Monoclinic SiSTe from first principles

The starting structure is a calculated one, made by putting other elements into a structure from the Materials Project or the Crystallography Open Database and relaxing it with the learned potential PET-OMat.

How was it computed?
VASP relaxed the cell in HSE06+D3, with PBE PAW potentials (Si, S, Te_GW), a 370 eV cutoff, Gaussian smearing of 0.02 eV, 25% exact exchange screened at 0.2 1/Å, Pulay mixing, and energies, forces and stresses corrected to twice the k-points along each axis by r2SCAN's change. A copy was also relaxed with r2SCAN+D3(BJ) (VASP).

Computing times, on virtual CPUs of a shared Intel Xeon server
Method | k-points | One run
HSE06+D3 (VASP) | 3×3×2 | 4.6 min on 6 CPUs
r2SCAN+D3(BJ) (VASP) | 4×4×3 | 5.6 min on 1 CPU
r2SCAN+rVV10 (VASP) | 4×4×3 | 5.9 min on 1 CPU
TASK (VASP) | 4×4×3 | 4 min on 1 CPU
One run is the wall time to compute the 12-atom cell from scratch, at fixed geometry with those k-points, plus any analysis of its bands, orbitals and charges, which differs between methods. Semilocal runs correct the energies, forces and stresses of HSE06+D3 (VASP) for a coarse k-mesh, and a single run's time leaves them out.

Spin-orbit coupling is left out of the properties listed below, though the crystal holds Te. The formation energy's elemental references include the S8 molecule. HSE06+D3 (VASP): In tests on layered crystals, this functional mostly had a layer's own lattice within 1%, but put the layers 2 to 3% too far apart. The HSE06+D3 k-mesh is coarse, which can put its gap about 0.05 eV off.

Where are the atoms?
The crystal is monoclinic (P21/c). Its primitive cell in POSCAR format:
SiSTe
1.0
-2.2148 0 6.3354
7.5856 0 -0.5537
0 7.8 0
Si S Te
4 4 4
Direct
0.1278 0.1254 0.1253
0.8722 0.8746 0.8747
0.3722 0.8746 0.6253
0.6278 0.1254 0.3747
0.5189 0.1806 0.6186
0.4811 0.8194 0.3814
0.9811 0.8194 0.1186
0.0189 0.1806 0.8814
0.5357 0.2772 0.1205
0.4643 0.7228 0.8795
0.9643 0.7228 0.6205
0.0357 0.2772 0.3795

What does the calculation predict?
Method | Band gap (eV) | Formation energy (eV/atom) | Volume per atom (Å³)
HSE06+D3 | 2.81 | n/a | 30.44
r2SCAN+D3(BJ) | 2.19 | −0.423 | 29.09

In HSE06+D3 the gap is indirect. The machine-learned potential PET-OMAD-S+D3(BJ) disagrees on the volume per atom, giving 25.77 Å³.

What is known of its stability?
At 0 K, rev-vdW-DF2 in the program VASP finds no imaginary vibration at the zone centre.